Computed properties of CaTiCl6 (R-3m)

This crystal was modelled from SrCrF6 (R-3m) by replacing Cr by Ti, then replacing Sr by Ca, then replacing F by Cl.

How was it computed?
Our DFT code relaxed the cell in HSE06, with our DFT code's soft PAW datasets, plane waves to 420 eV, Gaussian smearing of 0.02 eV. A copy was also relaxed with r2SCAN (our DFT code) and the machine-learned potential PET-MAD-S 1.6.

Computing times, on virtual CPUs of a shared AMD EPYC server
Method | k-points | One run
HSE06 (our DFT code) | 5×5×5 | 74 s on 4 CPUs
HSE06 (VASP) | 3×3×3 | not given
r2SCAN (our DFT code) | 5×5×5 | 40 s on 1 CPU
r2SCAN+D3(BJ) (our DFT code) | 5×5×5 | 15 s on 1 CPU
HSE06+BSE (VASP) | 4×4×4 | not given
PET-MAD-S 1.6 | n/a | under 1 s on 1 CPU
One run is the wall time to compute the 8-atom cell from scratch, at fixed geometry with those k-points, plus any analysis of its bands, orbitals and charges, which differs between methods. Semilocal runs correct the energies, forces and stresses of HSE06 (VASP) for a coarse k-mesh, and a single run's time leaves them out. The time of a method with +BSE in its name includes its semilocal bands and screening, but not the run whose gap it borrows.

The cell's proportions changed by 81% as it relaxed.

Where are the atoms?
Trigonal, R-3m (No. 166, hexagonal axes), with a = 12.493 Å, c = 6.780 Å
Cl 18h (0.1747, 0.0873, 0.296)
Ti 3b (0, 0, 1/2)
Ca 3a (0, 0, 0)

What does the calculation predict?
Band gap (eV): HSE06 gives 3.45, r2SCAN gives 2.34
Formation energy (eV/atom): HSE06 gives −1.986, r2SCAN gives −2.095, PET-MAD-S 1.6 gives −2.117
Volume per atom (Å³): HSE06 gives 38.18, r2SCAN gives 34.93, PET-MAD-S 1.6 gives 34.66
Harmonic-mean electron mass (m_e): r2SCAN gives 3.565
Harmonic-mean hole mass (m_e): r2SCAN gives 4.68

In HSE06 the gap is indirect; the valence edge is mainly Cl p; the conduction edge is mainly Ti d. r2SCAN+D3(BJ) in our DFT code disagrees on the volume per atom, giving 31.87 Å³. TASK in the program GPAW has no result, as it didn't converge within the allowed steps. The hybrid M06-SX in the program VASP has no result, as it failed a test of convergence. Excitons were added by the Bethe-Salpeter equation (HSE06+BSE, in VASP), on r2SCAN bands moved rigidly to the gap of HSE06. In tests, such excitons' binding energies lay 10 to 90% above those of published calculations. The ions are held still. In a polar crystal their screening weakens the real binding, at times severalfold if it is well under 1 eV. HSE06's gap is often 1 to 3 eV too narrow in a wide-gap crystal, and about 1 eV in a thin film, which puts the excitons too low by as much, and an index up to 15% too high. In HSE06+BSE, the lowest direct exciton's binding energy is 2.80 eV and the lowest bright exciton's energy is 1.48 eV. The binding energy counts from the smallest direct gap, and that exciton is dark or weak.

What is known of its stability?
At 0 K, PBEsol in our DFT code finds almost no stiffness against one strain.